Tetragonal NaLiSrSnSe4 from first principles

NaLiSrSnSe4 was derived from Li2SrSnS4 (I-42m) by replacing 50% of the Li by Na in an ordered pattern, then replacing S by Se.

Method
The geometry is from PBEsol (Quantum ESPRESSO, 60 Ry cutoff) under symmetry constraints. Single-point runs followed with G0W0@PBE (VASP) and r2SCAN (VASP). Values from the machine-learned potential PET-OMAD-S follow a separate relaxation.

Computing times, on virtual CPUs of a shared server
Method | k-points | One run
PBEsol (Quantum ESPRESSO) | 5×5×5 | 3 min on 4 CPUs
r2SCAN (VASP) | 5×5×5 | not given
HSE06 (VASP) | 3×3×3 | not given
G0W0@PBE (VASP) | 2×2×2 | not given
PET-OMAD-S | n/a | under 1 s on 1 CPU
One run is the wall time to compute the 8-atom cell from scratch, at fixed geometry with those k-points, plus any analysis of its bands, orbitals and charges, which differs between methods.

The G0W0@PBE gap is rough, as its k-mesh is coarse.

Structure
The crystal is tetragonal (I-4). Its primitive cell in extended XYZ format, in Å:
8
Lattice="3.6411 -3.6411 -3.9428 -3.6411 3.6411 -3.9428 3.6411 3.6411 3.9428" pbc="T T T"
Na 0 3.641 -1.971
Li 3.641 0 -1.971
Se 1.586 1.366 -1.434
Se 1.366 5.696 1.434
Se 2.055 2.275 -5.376
Se 2.275 -2.055 -2.509
Sr 0 0 -3.943
Sn 0 0 0

Li has 4 Se at 2.53 Å; Sn has 4 Se at 2.54 Å.

Properties
Band gap (eV): PBEsol gives 1.76, G0W0@PBE gives 3.03, r2SCAN gives 2.30
Formation energy (eV/atom): PBEsol gives −1.100, PET-OMAD-S gives −1.099
Volume per atom (Å³): PBEsol gives 26.14, PET-OMAD-S gives 26.14
Harmonic-mean electron mass (m_e): PBEsol gives 0.264, r2SCAN gives 0.652
Harmonic-mean hole mass (m_e): PBEsol gives 0.93, r2SCAN gives 0.94

In PBEsol the gap is indirect; the valence edge is mainly Se p.

Stability
At 0 K, PET-OMAD-S finds almost no stiffness against one strain.